Crystal record: EuPtSb (Pnma)

The starting structure is Materials Project mp-20923.

Method
VASP relaxed the atoms and the lattice in PBE+U, with PBE PAW potentials (Sb, Eu, Pt), a 520 eV cutoff, Gaussian smearing of 0.1 eV, U = 6 eV on Eu f and 6×3×2 k-points along the computed cell's own vectors. The spins are collinear and spin–orbit coupling is left out, so no moment has an orbital part. An atom's moment is the part within a sphere round it, so the atoms' moments needn't add up to the cell's. In a test, a search of spin orders like the one below ended with antiparallel spins for three in four known antiferromagnets, and with parallel ones for seven in eight ferromagnets.

Computing times, on virtual CPUs of a shared Intel Xeon server
Method | k-points | Work | Runs | Total CPU time
PBE+U (VASP) | 6×3×2 | 1 cell of 24 atoms, relaxed | 9 | 69 h
A total includes any relaxation, mostly from another method's geometry, and further runs for band edges, spin states, other properties or references, whose cells and meshes can differ.

The PBE+U formation energy is against the pure elements, each relaxed by the same method, and has no fitted corrections. In a test on known compounds, such values lay typically 0.05 eV per atom from measured enthalpies, and over 0.18 in one case of ten. It doesn't show whether the crystal is stable against other compounds.

Structure
The crystal is orthorhombic (Pnma). Its 24-atom cell in POSCAR format:
EuPtSb
1.0
0 4.7025 0
0 0 8.0408
15.4027 0 0
Sb Eu Pt
8 8 8
Direct
0.25 0.4112 0.3411
0.25 0.0888 0.0911
0.75 0.5888 0.1589
0.75 0.9112 0.4089
0.25 0.4112 0.8411
0.25 0.0888 0.5911
0.75 0.5888 0.6589
0.75 0.9112 0.9089
0.75 0.1946 0.2453
0.25 0.6946 0.0047
0.75 0.3054 0.4953
0.25 0.8054 0.2547
0.75 0.1946 0.7453
0.25 0.6946 0.5047
0.75 0.3054 0.9953
0.25 0.8054 0.7547
0.25 0.0871 0.4032
0.25 0.4129 0.1532
0.75 0.5871 0.3468
0.75 0.9129 0.0968
0.25 0.0871 0.9032
0.25 0.4129 0.6532
0.75 0.5871 0.8468
0.75 0.9129 0.5968

Spin moments in μB, in the same order of atoms:
PBE+U: 0.00 −0.02 −0.02 0.00 0.00 0.02 0.02 0.00 6.72 6.72 −6.71 6.71 −6.72 −6.72 6.71 −6.71 −0.01 −0.04 0.01 −0.04 0.01 0.04 −0.01 0.04

Results
Net spin moment of the 24-atom cell: PBE+U gives 0.00 μB
Formation energy: PBE+U gives −0.957 eV/atom
Volume: PBE+U gives 24.27 Å³ per atom

In PBE+U the state given has antiparallel spins that cancel, and no gap or one of under 0.1 eV. Its spins started with sizes of 7 μB on Eu. The cell was doubled to hold this order. The crystal was first relaxed from a start with parallel spins, and two other patterns of signs were then tried at that geometry. The lower lay 2 meV per atom of Eu below the first state, so it was relaxed in its turn and is the one given. The first had parallel spins, with a net moment of 56.27 μB for this cell. So small a difference leaves the true order open. The relaxation kept the symmetry of the atoms and their starting spins. Any distortions of under 0.02 Å were then averaged out.